Relaxed structures: HgTi3

In HgTi3, one Hg atom in 8 was replaced by Zn, Ga or Cd. All runs used one cell of 32 atoms, in which the atoms and the lattice relaxed.

Zn substituting for Hg in HgTi3 (Pm-3m), 1 in 8, relaxed in LDA (VASP):
{"group": "Pm-3m", "cell": {"a": 8.044}, "sites": [["Hg", "1b", 0.5, 0.5, 0.5], ["Hg", "3c", 0, 0.5, 0.5], ["Hg", "3d", 0, 0, 0.5], ["Ti", "12i", 0, 0.2447, 0.2447], ["Ti", "12j", 0.2496, 0.2496, 0.5], ["Zn", "1a", 0, 0, 0]]}

Ga substituting for Hg in HgTi3 (Pm-3m), 1 in 8, relaxed in LDA (VASP):
{"group": "Pm-3m", "cell": {"a": 8.044}, "sites": [["Ga", "1a", 0, 0, 0], ["Hg", "1b", 0.5, 0.5, 0.5], ["Hg", "3c", 0, 0.5, 0.5], ["Hg", "3d", 0, 0, 0.5], ["Ti", "12i", 0, 0.2446, 0.2446], ["Ti", "12j", 0.2496, 0.2496, 0.5]]}

Cd substituting for Hg in HgTi3 (Pm-3m), 1 in 8, relaxed in LDA (VASP):
{"group": "Pm-3m", "cell": {"a": 8.074}, "sites": [["Cd", "1a", 0, 0, 0], ["Hg", "1b", 0.5, 0.5, 0.5], ["Hg", "3c", 0, 0.5, 0.5], ["Hg", "3d", 0, 0, 0.5], ["Ti", "12i", 0, 0.2497, 0.2497], ["Ti", "12j", 0.2501, 0.2501, 0.5]]}
